Relaxed structures: MgCu2O3

The amount of F in MgCu2O3 was varied, by putting it in place of one O atom (5-fold site) in cells of 24 and 12 atoms. In each cell the atoms and the lattice relaxed.

F substituting for O (5-fold site) in MgCu2O3 (Pmmn), 8.33% F, relaxed in r2SCAN:
24
Lattice="-4.0831 0.0216 3.163 4.0831 0.0216 3.163 0 9.4441 0.0608" pbc="T T T"
Cu 0 3.247 0.467
Cu 0 6.316 0.532
Mg 0 0.105 1.266
O -2.046 0.01 1.605
O 2.046 0.01 1.605
O 0 4.773 1.62
Mg -2.05 4.705 1.906
Mg 2.05 4.705 1.906
Cu -2.034 1.554 2.721
Cu 2.034 1.554 2.721
Cu -2.14 7.859 2.696
Cu 2.14 7.859 2.696
O 0 1.474 2.854
F 0 8.241 2.996
O -1.903 6.133 3.439
O 1.903 6.133 3.439
O -2.075 3.297 3.517
O 2.075 3.297 3.517
Cu 0 6.06 3.496
Cu 0 3.176 3.701
Mg 0 0.132 4.482
O 0 4.67 4.871
O 0 1.511 6.023
O 0 8.098 6.117

F substituting for O (5-fold site) in MgCu2O3 (Pmmn), 8.33% F, relaxed in PBEsol:
24
Lattice="-4.0871 0.0383 3.1698 4.0871 0.0383 3.1698 0 9.4395 0.1106" pbc="T T T"
Cu 0 3.255 0.464
Cu 0 6.346 0.6
Mg 0 0.116 1.29
O 0 4.773 1.609
O -2.049 0.026 1.65
O 2.049 0.026 1.65
Mg -2.055 4.706 1.916
Mg 2.055 4.706 1.916
Cu -2.036 1.569 2.744
Cu 2.036 1.569 2.744
Cu -2.143 7.857 2.75
Cu 2.143 7.857 2.75
O 0 1.5 2.874
F 0 8.27 3.086
O -1.891 6.129 3.448
O 1.891 6.129 3.448
O -2.091 3.306 3.527
O 2.091 3.306 3.527
Cu 0 6.067 3.496
Cu 0 3.187 3.719
Mg 0 0.167 4.508
O 0 4.677 4.866
O 0 1.552 6.054
O 0 8.14 6.205

F substituting for O (5-fold site) in MgCu2O3 (Pmmn), 8.33% F, relaxed in r2SCAN+rVV10:
24
Lattice="-4.0746 0.0139 3.1368 4.0746 0.0139 3.1368 0 9.376 0.0376" pbc="T T T"
Cu 0 3.215 0.486
Cu 0 6.26 0.514
Mg 0 0.096 1.216
O 0 4.738 1.639
Mg -2.042 4.67 1.916
Mg 2.042 4.67 1.916
Cu -2.135 7.796 2.635
Cu 2.135 7.796 2.635
Cu -2.03 1.538 2.667
Cu 2.03 1.538 2.667
O 0 1.458 2.796
F 0 8.156 2.902
O -1.907 6.094 3.442
O 1.907 6.094 3.442
O -2.057 3.261 3.509
O 2.057 3.261 3.509
Cu 0 6.026 3.505
Cu 0 3.147 3.683
Mg 0 0.114 4.408
O -2.032 9.39 4.715
O 2.032 9.39 4.715
O 0 4.633 4.871
O 0 1.491 5.938
O 0 8.016 6.007

F substituting for O (5-fold site) in MgCu2O3 (Pmmn), 8.33% F, relaxed in HSE06:
24
Lattice="-4.1385 0.0406 3.1841 4.1385 0.0406 3.1841 0 9.4688 0.1177" pbc="T T T"
Cu 0 3.269 0.457
Cu 0 6.379 0.615
Mg 0 0.112 1.363
O 0 4.758 1.571
O -2.081 0.047 1.693
O 2.081 0.047 1.693
Mg -2.099 4.726 1.874
Mg 2.099 4.726 1.874
Cu -2.062 1.579 2.803
Cu 2.062 1.579 2.803
Cu -2.195 7.881 2.772
Cu 2.195 7.881 2.772
O 0 1.478 2.922
F 0 8.31 3.169
O -1.862 6.142 3.413
O 1.862 6.142 3.413
O -2.27 3.325 3.532
O 2.27 3.325 3.532
Cu 0 6.078 3.466
Cu 0 3.158 3.722
Mg 0 0.171 4.571
O 0 4.708 4.797
O 0 1.571 6.116
O 0 8.191 6.283

F substituting for O (5-fold site) in MgCu2O3 (Pmmn), 16.7% F, relaxed in r2SCAN:
12
Lattice="0 0.1988 3.1866 4.0241 0 0 0 9.7287 0.575" pbc="T T T"
O 2.012 3.365 0.506
Cu 0 3.324 0.681
F 0 8.596 0.814
Mg 0 0.276 1.634
O 0 4.893 1.785
O 2.012 0.233 1.885
Mg 2.012 4.902 1.945
Cu 2.012 1.765 3.002
Cu 2.012 8.165 3.02
O 0 1.751 3.121
Cu 0 6.404 3.397
O 2.012 6.362 3.39

F substituting for O (5-fold site) in MgCu2O3 (Pmmn), 16.7% F, relaxed in PBEsol:
12
Lattice="0 0.2021 3.1986 4.0283 0 0 0 9.6755 0.5903" pbc="T T T"
O 2.014 3.345 0.499
Cu 0 3.314 0.683
F 0 8.541 0.835
Mg 0 0.278 1.643
O 0 4.883 1.774
O 2.014 0.227 1.904
Mg 2.014 4.872 1.96
Cu 2.014 1.754 3.019
Cu 2.014 8.12 3.049
O 0 1.752 3.143
O 2.014 6.329 3.412
Cu 0 6.377 3.42

F substituting for O (5-fold site) in MgCu2O3 (Pmmn), 16.7% F, relaxed in r2SCAN+rVV10:
12
Lattice="0 0.2051 3.1554 4.0217 0 0 0 9.6873 0.5911" pbc="T T T"
O 2.011 3.347 0.526
Cu 0 3.308 0.694
F 0 8.552 0.811
Mg 0 0.279 1.604
O 2.011 0.239 1.839
O 0 4.871 1.805
Mg 2.011 4.881 1.956
Cu 2.011 1.767 2.961
Cu 2.011 8.135 2.99
O 0 1.754 3.073
O 2.011 6.343 3.388
Cu 0 6.396 3.396

F substituting for O (5-fold site) in MgCu2O3 (Pmmn), 16.7% F, relaxed in HSE06:
12
Lattice="0 0.2213 3.2338 3.9932 0 0 0 9.8244 0.6461" pbc="T T T"
O 1.997 3.364 0.563
Cu 0 3.339 0.705
F 0 8.737 0.961
Mg 0 0.278 1.727
O 0 4.898 1.771
Mg 1.997 4.99 1.929
O 1.997 0.302 1.979
Cu 1.997 1.803 3.098
Cu 1.997 8.267 3.133
O 0 1.806 3.197
O 1.997 6.418 3.398
Cu 0 6.468 3.407
